Relaxed structures: CaPtP

Films of CaPtP with (110) faces were cut to different thicknesses. Each has the bulk's composition, and bare surfaces. The in-plane lattice was held at the bulk's, and all atoms relaxed.

The (110) surface of CaPtP (Pmc21), 3.8 Å film, relaxed in r2SCAN:
12
Lattice="6.531 0 0 0 9.3943 0 0 0 15.9527" pbc="T T F"
Ca 5.704 5.889 6.352
P 2.054 6.196 7.02
Ca 6.354 1.512 7.317
P 2.222 0.236 7.388
Pt 0.537 7.954 7.666
Pt 4.351 8.934 7.753
Pt 1.086 4.498 8.199
Pt 3.803 5.478 8.286
Ca 3.089 2.525 8.636
P 5.488 3.801 8.565
P 5.319 7.235 8.933
Ca 2.438 7.542 9.601

The (110) surface of CaPtP (Pmc21), 3.8 Å film, relaxed in PBEsol:
12
Lattice="6.473 0 0 0 9.3427 0 0 0 15.9527" pbc="T T F"
Ca 5.639 5.886 6.354
P 2.052 6.205 6.981
Ca 6.29 1.495 7.331
P 2.208 0.23 7.399
Pt 0.529 7.92 7.675
Pt 4.316 8.854 7.79
Pt 1.08 4.504 8.163
Pt 3.765 5.438 8.278
Ca 3.053 2.52 8.622
P 5.444 3.785 8.553
P 5.289 7.153 8.972
Ca 2.403 7.472 9.599

The (110) surface of CaPtP (Pmc21), 3.8 Å film, relaxed in r2SCAN+D3(BJ):
12
Lattice="6.501 0 0 0 9.3462 0 0 0 15.9527" pbc="T T F"
Ca 5.657 5.86 6.355
P 2.061 6.164 7.003
Ca 6.321 1.516 7.293
P 2.217 0.243 7.356
Pt 0.536 7.916 7.647
Pt 4.333 8.887 7.76
Pt 1.083 4.476 8.193
Pt 3.787 5.446 8.306
P 5.467 3.773 8.596
Ca 3.071 2.501 8.66
P 5.311 7.198 8.95
Ca 2.406 7.503 9.598

The (110) surface of CaPtP (Pmc21), 7.7 Å film, relaxed in r2SCAN:
24
Lattice="6.531 0 0 0 9.3943 0 0 0 19.79" pbc="T T F"
Ca 6.44 4.867 6.715
P 1.918 0.245 6.792
Pt 4.125 9.097 6.867
P 4.89 7.037 7.182
Pt 0.491 7.824 7.354
Ca 3.202 2.496 7.816
Pt 3.828 5.433 8.43
Ca 6.371 1.06 8.513
P 1.726 6.268 8.47
P 5.382 3.759 9.222
Pt 1.247 4.129 9.174
Ca 2.822 8.676 9.531
Ca 6.088 6.774 10.259
Pt 4.512 1.927 10.616
P 2.117 2.297 10.568
Ca 3.106 4.996 11.277
P 4.992 9.182 11.32
Pt 0.563 0.623 11.36
Ca 6.468 3.559 11.974
Pt 3.757 7.626 12.436
P 1.625 8.413 12.608
Pt 0.86 6.353 12.923
P 5.184 5.81 12.998
Ca 3.175 1.189 13.075

The (110) surface of CaPtP (Pmc21), 7.7 Å film, relaxed in PBEsol:
24
Lattice="6.473 0 0 0 9.3427 0 0 0 19.79" pbc="T T F"
Ca 6.372 4.833 6.744
P 1.922 0.23 6.819
Pt 4.132 9.066 6.872
P 4.819 6.987 7.19
Pt 0.465 7.8 7.358
Ca 3.186 2.481 7.815
Pt 3.784 5.389 8.446
Ca 6.337 1.086 8.511
P 1.693 6.245 8.471
Pt 1.234 4.105 9.184
P 5.328 3.746 9.252
Ca 2.797 8.627 9.525
Ca 6.034 6.738 10.265
P 2.091 2.277 10.538
Pt 4.471 1.917 10.606
Pt 0.547 0.634 11.344
Ca 3.101 4.936 11.279
P 4.93 9.12 11.319
Ca 6.422 3.541 11.975
Pt 3.702 7.565 12.432
P 1.582 8.378 12.6
Pt 0.895 6.3 12.918
Ca 3.135 1.189 13.046
P 5.158 5.792 12.971

The (110) surface of CaPtP (Pmc21), 7.7 Å film, relaxed in r2SCAN+D3(BJ):
24
Lattice="6.501 0 0 0 9.3462 0 0 0 19.79" pbc="T T F"
Ca 6.41 4.838 6.718
P 1.909 0.265 6.785
Pt 4.118 9.07 6.859
P 4.861 7.008 7.191
Pt 0.485 7.8 7.352
Ca 3.195 2.495 7.81
Pt 3.806 5.41 8.44
Ca 6.348 1.067 8.513
P 1.71 6.249 8.475
P 5.356 3.746 9.233
Pt 1.241 4.111 9.18
Ca 2.809 8.64 9.521
Ca 6.06 6.731 10.269
Pt 4.491 1.913 10.61
P 2.106 2.279 10.557
Ca 3.097 4.958 11.277
P 4.961 9.122 11.315
Pt 0.556 0.614 11.35
Ca 6.446 3.53 11.98
Pt 3.736 7.571 12.438
P 1.611 8.363 12.599
Pt 0.867 6.301 12.931
P 5.16 5.76 13.005
Ca 3.16 1.186 13.072

The (110) surface of CaPtP (Pmc21), 11.5 Å film, relaxed in r2SCAN:
36
Lattice="6.531 0 0 0 9.3943 0 0 0 23.6273" pbc="T T F"
P 1.936 0.234 6.714
Ca 6.381 4.874 6.759
Pt 4.161 9.118 6.796
P 4.863 7.056 7.238
Pt 0.476 7.844 7.336
Ca 3.193 2.514 7.806
Ca 6.391 1.126 8.403
P 1.699 6.252 8.437
Pt 3.817 5.455 8.532
Pt 1.256 4.138 9.231
P 5.383 3.771 9.31
Ca 2.846 8.669 9.399
Ca 6.106 6.784 10.268
P 2.075 2.203 10.486
Pt 4.483 1.879 10.562
Pt 0.459 0.572 11.219
Ca 3.284 4.698 11.414
P 4.856 9.201 11.407
Ca 0.019 3.376 12.213
P 1.591 8.267 12.221
Pt 3.725 7.502 12.408
P 5.341 5.871 13.142
Pt 1.218 6.195 13.065
Ca 2.84 1.291 13.359
Ca 6.111 8.799 14.229
P 2.118 4.303 14.317
Pt 4.522 3.936 14.397
Pt 0.552 2.619 15.095
P 4.964 1.822 15.19
Ca 3.126 6.948 15.224
Ca 6.459 5.56 15.821
Pt 3.741 0.231 16.291
P 1.598 1.018 16.389
Pt 0.895 8.351 16.831
Ca 3.115 3.201 16.868
P 5.202 7.84 16.913

The (110) surface of CaPtP (Pmc21), 11.5 Å film, relaxed in PBEsol:
36
Lattice="6.473 0 0 0 9.3427 0 0 0 23.6273" pbc="T T F"
P 1.943 0.219 6.762
Ca 6.323 4.851 6.801
Pt 4.169 9.091 6.813
P 4.792 7.012 7.265
Pt 0.456 7.819 7.348
Ca 3.181 2.504 7.809
Ca 6.355 1.153 8.413
P 1.667 6.244 8.473
Pt 3.771 5.415 8.558
Pt 1.243 4.115 9.243
P 5.329 3.761 9.348
Ca 2.83 8.629 9.411
Ca 6.04 6.749 10.287
P 2.054 2.196 10.477
Pt 4.437 1.869 10.559
Pt 0.456 0.583 11.214
Ca 3.253 4.666 11.425
P 4.804 9.155 11.431
Ca 0.016 3.364 12.203
P 1.567 8.218 12.196
Pt 3.692 7.447 12.413
Pt 1.2 6.161 13.068
P 5.291 5.834 13.15
Ca 2.803 1.281 13.341
Ca 6.066 8.744 14.217
P 2.093 4.269 14.28
Pt 4.479 3.915 14.385
Pt 0.535 2.615 15.069
P 4.903 1.786 15.155
Ca 3.119 6.877 15.215
Ca 6.417 5.526 15.818
Pt 3.693 0.211 16.28
P 1.556 1.018 16.363
Ca 3.086 3.179 16.826
Pt 0.933 8.282 16.815
P 5.179 7.811 16.865

The (110) surface of CaPtP (Pmc21), 11.5 Å film, relaxed in r2SCAN+D3(BJ):
36
Lattice="6.501 0 0 0 9.3462 0 0 0 23.6273" pbc="T T F"
P 1.93 0.266 6.728
Ca 6.35 4.86 6.781
Pt 4.155 9.104 6.808
P 4.833 7.04 7.265
Pt 0.47 7.833 7.35
Ca 3.186 2.527 7.818
Ca 6.367 1.148 8.419
P 1.683 6.248 8.459
Pt 3.794 5.446 8.562
P 5.358 3.77 9.335
Pt 1.251 4.135 9.253
Ca 2.835 8.646 9.409
Ca 6.074 6.759 10.283
P 2.066 2.197 10.488
Pt 4.463 1.878 10.573
Pt 0.456 0.576 11.22
Ca 3.274 4.67 11.425
P 4.83 9.156 11.416
Ca 0.024 3.363 12.203
P 1.58 8.223 12.211
Pt 3.706 7.457 12.407
P 5.317 5.836 13.139
Pt 1.212 6.155 13.054
Ca 2.823 1.274 13.344
Ca 6.085 8.733 14.218
P 2.107 4.263 14.292
Pt 4.502 3.898 14.374
Pt 0.544 2.587 15.066
P 4.933 1.785 15.168
Ca 3.116 6.885 15.208
Ca 6.436 5.506 15.809
Pt 3.721 0.2 16.277
P 1.583 0.993 16.362
Ca 3.1 3.173 16.847
Pt 0.904 8.275 16.819
P 5.18 7.767 16.899
